Relaxed structures: AgLaNb2O7

Hydrostatic pressure was applied to AgLaNb2O7. The atoms and the lattice relaxed at each pressure.

AgLaNb2O7 (I-4m2), at 2.5 GPa, relaxed in PBEsol:
{"group": "I-4m2", "cell": {"a": 3.863, "c": 20.798}, "sites": [["Ag", "2d", 0, 0.5, 0.75], ["La", "2a", 0, 0, 0], ["Nb", "4e", 0, 0, 0.393], ["O", "2b", 0, 0, 0.5], ["O", "4e", 0, 0, 0.307], ["O", "4f", 0, 0.5, 0.0861], ["O", "4f", 0, 0.5, 0.5871]]}

AgLaNb2O7 (I-4m2), at 5 GPa, relaxed in PBEsol:
{"group": "I-4m2", "cell": {"a": 3.85, "c": 20.505}, "sites": [["Ag", "2d", 0, 0.5, 0.75], ["La", "2a", 0, 0, 0], ["Nb", "4e", 0, 0, 0.3919], ["O", "2b", 0, 0, 0.5], ["O", "4e", 0, 0, 0.3048], ["O", "4f", 0, 0.5, 0.0871], ["O", "4f", 0, 0.5, 0.5875]]}

AgLaNb2O7 (I-4m2), at 7.5 GPa, relaxed in PBEsol:
{"group": "I-4m2", "cell": {"a": 3.839, "c": 20.224}, "sites": [["Ag", "2d", 0, 0.5, 0.75], ["La", "2a", 0, 0, 0], ["Nb", "4e", 0, 0, 0.391], ["O", "2b", 0, 0, 0.5], ["O", "4e", 0, 0, 0.3027], ["O", "4f", 0, 0.5, 0.088], ["O", "4f", 0, 0.5, 0.5879]]}

AgLaNb2O7 (I-4m2), at 10 GPa, relaxed in PBEsol:
{"group": "I-4m2", "cell": {"a": 3.831, "c": 19.947}, "sites": [["Ag", "2d", 0, 0.5, 0.75], ["La", "2a", 0, 0, 0], ["Nb", "4e", 0, 0, 0.39], ["O", "2b", 0, 0, 0.5], ["O", "4e", 0, 0, 0.3006], ["O", "4f", 0, 0.5, 0.089], ["O", "4f", 0, 0.5, 0.5881]]}
